Ti4C3N (P4/mmm)

Ti4C3N was derived from Hf4C3N (P4/mmm; itself made from HfC by substitution) by replacing Hf by Ti.

How was it computed?
Our DFT code relaxed the cell in r2SCAN, with our DFT code's soft PAW datasets, plane waves to 500 eV, Gaussian smearing of 0.1 eV. A copy was also relaxed with PBEsol (our DFT code).

Computing times, on virtual CPUs of a shared AMD EPYC server
Method | k-points | One run
r2SCAN (our DFT code) | 11×11×4 | 29 s on 1 CPU
PBEsol (our DFT code) | 11×11×4 | 18 s on 1 CPU
rSCAN (GPAW) | 11×11×4 | not given
MS0 (VASP) | 11×11×4 | not given
HSE06 (our DFT code) | 9×9×3 | 42 s on 2 CPUs
HSE12 (our DFT code) | 9×9×3 | 48 s on 2 CPUs
One run is the wall time to compute the 8-atom cell from scratch, at fixed geometry with those k-points, plus any analysis of its bands, orbitals and charges, which differs between methods.

The formation energy's elemental references include diamond-cubic C. The resistivity is only the part that phonons cause in a perfect, ordered crystal, by the Boltzmann equation with harmonic phonons and no thermal expansion. In tests, half of 74 compounds measured 1.1 to 2 times r2SCAN's value, or 1.2 to 2.1 times PBEsol's, in part from their defects. A quarter measured more, carbides often several times as much, and a few about a third less than was computed. The mean over directions is the inverse of the mean conductivity, and is near a polycrystal's value.

Where are the atoms?
The crystal is tetragonal (P4/mmm). Its primitive cell in POSCAR format:
Ti4C3N
1.0
3.0427 0 0
0 3.0427 0
0 0 8.6028
C N Ti
3 1 4
Direct
0.5 0.5 0.2472
0 0 0.5
0.5 0.5 0.7528
0 0 0
0 0 0.7499
0.5 0.5 0
0 0 0.2501
0.5 0.5 0.5

What is known of its stability?
At 0 K, r2SCAN finds no imaginary vibration in a supercell of 256 atoms.

What does the calculation predict?
Method | Formation energy (eV/atom) | Volume per atom (Å³) | Resistivity from phonons at 300 K (mean over directions), in μΩ cm | Bulk modulus (GPa)
r2SCAN | −1.298 | 9.96 | 15.7 | n/a
PBEsol | −1.201 | 9.73 | 15.1 | 277

It has no band gap in r2SCAN, and the states at the Fermi level are mainly Ti d. It has none in HSE06 or HSE12 either.

What has been measured?
A sample of this composition has been made, with a cell that fits Fm-3m (quoted by Cao et al., 2020).